Sc5PtNi4 (P4/mmm)

The starting structure is a calculated one from the Alexandria database (agm003638978).

Our DFT code relaxed the cell in r2SCAN, with our DFT code's soft PAW datasets, plane waves to 500 eV, Gaussian smearing of 0.1 eV. That geometry also served for the hybrid HSE06 (our DFT code). A copy was also relaxed with PBEsol (our DFT code) and the machine-learned potential MACE-MPA-0.

Computing times, on virtual CPUs of a shared AMD EPYC server
Method | k-points | One run
r2SCAN (our DFT code) | 9×9×2 | 50 s on 1 CPU
r2SCAN (VASP) | 9×9×2 | not given
PBEsol (our DFT code) | 9×9×2 | 26 s on 1 CPU
r2SCAN+rVV10 (our DFT code) | 9×9×2 | 32 s on 1 CPU
HSE06 (our DFT code) | 9×9×2 | 50 s on 6 CPUs
HISS (our DFT code) | 9×9×2 | 45 s on 6 CPUs
MACE-MPA-0 | n/a | under 1 s on 1 CPU
One run is the wall time to compute the 10-atom cell from scratch, at fixed geometry with those k-points, plus any analysis of its bands, orbitals and charges, which differs between methods.

The properties listed below are for a state with no moment on Ni. HSE06 tends to make a metal's bands too wide and its moments too large, so a GGA is often nearer to measurement. The density of states is a broadened average over interpolated bands, and can be 20% or more from the value at the Fermi level itself.

The crystal is tetragonal (P4/mmm). Its primitive cell in POSCAR format:
Sc5PtNi4
1.0
3.1904 0 0
0 3.1904 0
0 0 15.7587
Sc Ni Pt
5 4 1
Direct
0 0 0
0 0 0.1966
0 0 0.8034
0 0 0.3938
0 0 0.6062
0.5 0.5 0.098
0.5 0.5 0.902
0.5 0.5 0.2951
0.5 0.5 0.7049
0.5 0.5 0.5

Property | r2SCAN | HSE06 | PBEsol | MACE-MPA-0
Formation energy (eV/atom) | −0.651 | n/a | −0.641 | −0.649
Volume per atom (Å³) | 16.04 | n/a | 15.67 | 16.38
Bulk modulus (GPa) | n/a | n/a | 124 | 113
Density of states at E_F (states/eV per atom) | 0.68 | 0.55 | 0.71 | n/a
Highest phonon at Γ (cm⁻¹) | n/a | n/a | 289 | 232

It has no band gap in r2SCAN, and the states at the Fermi level are mainly Sc d and Ni d. It has none in HSE06 or HISS either.

At 0 K, PBEsol finds no imaginary vibration at the zone centre.